Relaxed structures: CuCrNI

Hydrostatic pressure was applied to CuCrNI. The atoms and the lattice relaxed at each pressure.

CuCrNI (R3m), spin-polarized, not the ground state, unstable to distortion according to a learned potential, relaxed in LDA (CP2K):
{"group": "R3m", "cell": {"a": 3.378, "c": 20.307}, "sites": [["Cr", "3a", 0, 0, 0.0546], ["Cu", "3a", 0, 0, 0.8197], ["I", "3a", 0, 0, 0.2422], ["N", "3a", 0, 0, 0.7271]]}

CuCrNI (R3m), at 1 GPa, spin-polarized, not the ground state, relaxed in rev-vdW-DF2 (VASP):
{"group": "R3m", "cell": {"a": 3.416, "c": 20.423}, "sites": [["Cr", "3a", 0, 0, 0.9471], ["Cu", "3a", 0, 0, 0.1795], ["I", "3a", 0, 0, 0.7567], ["N", "3a", 0, 0, 0.273]]}

CuCrNI (R3m), at 2 GPa, spin-polarized, not the ground state, relaxed in rev-vdW-DF2 (VASP):
{"group": "R3m", "cell": {"a": 3.407, "c": 20.177}, "sites": [["Cr", "3a", 0, 0, 0.9479], ["Cu", "3a", 0, 0, 0.1792], ["I", "3a", 0, 0, 0.7556], ["N", "3a", 0, 0, 0.2736]]}

CuCrNI (R3m), at 2 GPa, spin-polarized, not the ground state, relaxed in LDA (CP2K):
{"group": "R3m", "cell": {"a": 3.362, "c": 19.821}, "sites": [["Cr", "3a", 0, 0, 0.9476], ["Cu", "3a", 0, 0, 0.1796], ["I", "3a", 0, 0, 0.7551], ["N", "3a", 0, 0, 0.274]]}

CuCrNI (R3m), at 4 GPa, spin-polarized, not the ground state, relaxed in rev-vdW-DF2 (VASP):
{"group": "R3m", "cell": {"a": 3.388, "c": 19.798}, "sites": [["Cr", "3a", 0, 0, 0.95], ["Cu", "3a", 0, 0, 0.1786], ["I", "3a", 0, 0, 0.7534], ["N", "3a", 0, 0, 0.2743]]}

CuCrNI (R3m), at 4 GPa, spin-polarized, not the ground state, relaxed in LDA (CP2K):
{"group": "R3m", "cell": {"a": 3.344, "c": 19.485}, "sites": [["Cr", "3a", 0, 0, 0.9495], ["Cu", "3a", 0, 0, 0.1791], ["I", "3a", 0, 0, 0.7529], ["N", "3a", 0, 0, 0.2747]]}
